SrZrZn4Si4 (P4mm)

SrZrZn4Si4 was built from SrZrPd4Ga4 (P4mm; itself made from LaPd2Ga2 by substitution) by replacing Ga by Si, then replacing Pd by Zn.

How was it computed?
VASP relaxed the cell in PBE, with PBE PAW potentials (Si, Zn, Sr_sv, Zr_sv), a 500 eV cutoff, Gaussian smearing of 0.1 eV. A copy was also relaxed with the machine-learned potential SevenNet-l3i5.

Computing times, on virtual CPUs of a shared server
Method | k-points | One run
PBE (VASP) | 7×7×3 | 2 min on 1 CPU
r2SCAN (VASP) | 7×7×3 | 3.9 min on 2 CPUs
SevenNet-l3i5 | n/a | under 1 s on 1 CPU
One run is the wall time to compute the 10-atom cell from scratch, at fixed geometry with those k-points, plus any analysis of its bands, orbitals and charges, which differs between methods.

A machine-learned potential finds that this structure, once disturbed, distorts and gains at least 23 meV per atom. The density of states is a broadened average over interpolated bands, and can be 20% or more from the value at the Fermi level itself.

What does the calculation predict?
Property | PBE | SevenNet-l3i5
Formation energy (eV/atom) | −0.117 | −0.188
Volume per atom (Å³) | 17.98 | 18.21
Density of states at E_F (states/eV per atom) | 0.30 | n/a

It has no band gap in PBE. With 10×10×4 k-points in place of 7×7×3, PBE gives a density of states at E_F of 0.34 states/eV per atom.

What is known of its stability?
At 0 K, SevenNet-l3i5 finds it unstable, with imaginary vibration at the zone centre (down to 69i cm⁻¹).

Where are the atoms?
The crystal is tetragonal (P4mm). Its primitive cell in extended XYZ format, in Å:
10
Lattice="0.0017 -4.1378 0 4.1378 0.0017 0 0 0 10.5022" pbc="T T T"
Si 2.069 0.001 5.094
Si 0.001 -2.069 5.094
Si 0 0 9.115
Si 2.07 -2.068 1.501
Sr 2.07 -2.068 7.863
Zr 0 0 2.803
Zn 2.069 0.001 0.077
Zn 0.001 -2.069 0.077
Zn 0 0 6.599
Zn 2.07 -2.068 3.785